Relaxed structures: Sn3GeSe8

A uniaxial stress strained Sn3GeSe8 along [100]. Positive strain is tensile. Indices refer to the conventional cell of the ordered crystal (P2/m). On the hexagonal axes of the simpler crystal in which Ge and Sn aren't told apart, [100] is of the type <10-10>. The atoms and the rest of the lattice relaxed, so that the only stress is the imposed one.

Sn3GeSe8 (P2/m), -1% uniaxial strain along [100], relaxed in PBE+D3(BJ) (VASP):
{"group": "P2/m", "cell": {"a": 6.491, "b": 3.799, "c": 11.993, "beta": 90.13}, "sites": [["Ge", "1a", 0, 0, 0], ["Se", "2m", 0.319, 0, 0.1296], ["Se", "2m", 0.3351, 0, 0.6357], ["Se", "2n", 0.1539, 0.5, 0.8731], ["Se", "2n", 0.1659, 0.5, 0.366], ["Sn", "1c", 0, 0, 0.5], ["Sn", "1e", 0.5, 0.5, 0], ["Sn", "1h", 0.5, 0.5, 0.5]]}

Sn3GeSe8 (P2/m), +1% uniaxial strain along [100], relaxed in PBE+D3(BJ) (VASP):
{"group": "P2/m", "cell": {"a": 6.622, "b": 3.783, "c": 11.889, "beta": 90.32}, "sites": [["Ge", "1a", 0, 0, 0], ["Se", "2m", 0.3197, 0, 0.13], ["Se", "2m", 0.3345, 0, 0.6362], ["Se", "2n", 0.1536, 0.5, 0.8728], ["Se", "2n", 0.1666, 0.5, 0.3657], ["Sn", "1c", 0, 0, 0.5], ["Sn", "1e", 0.5, 0.5, 0], ["Sn", "1h", 0.5, 0.5, 0.5]]}

Sn3GeSe8 (P2/m), +2% uniaxial strain along [100], relaxed in PBE+D3(BJ) (VASP):
{"group": "P2/m", "cell": {"a": 6.687, "b": 3.776, "c": 11.819, "beta": 90.37}, "sites": [["Ge", "1a", 0, 0, 0], ["Se", "2m", 0.3203, 0, 0.1304], ["Se", "2m", 0.3342, 0, 0.6366], ["Se", "2n", 0.1536, 0.5, 0.8724], ["Se", "2n", 0.167, 0.5, 0.3653], ["Sn", "1c", 0, 0, 0.5], ["Sn", "1e", 0.5, 0.5, 0], ["Sn", "1h", 0.5, 0.5, 0.5]]}

Sn3GeSe8 (P2/m), +2% uniaxial strain along [100], other dimensions held, relaxed in PBE+D3(BJ) (VASP):
{"group": "P2/m", "cell": {"a": 6.687, "b": 3.79, "c": 11.944, "beta": 90.25}, "sites": [["Ge", "1a", 0, 0, 0], ["Se", "2m", 0.3198, 0, 0.129], ["Se", "2m", 0.334, 0, 0.635], ["Se", "2n", 0.1537, 0.5, 0.8737], ["Se", "2n", 0.1672, 0.5, 0.3667], ["Sn", "1c", 0, 0, 0.5], ["Sn", "1e", 0.5, 0.5, 0], ["Sn", "1h", 0.5, 0.5, 0.5]]}
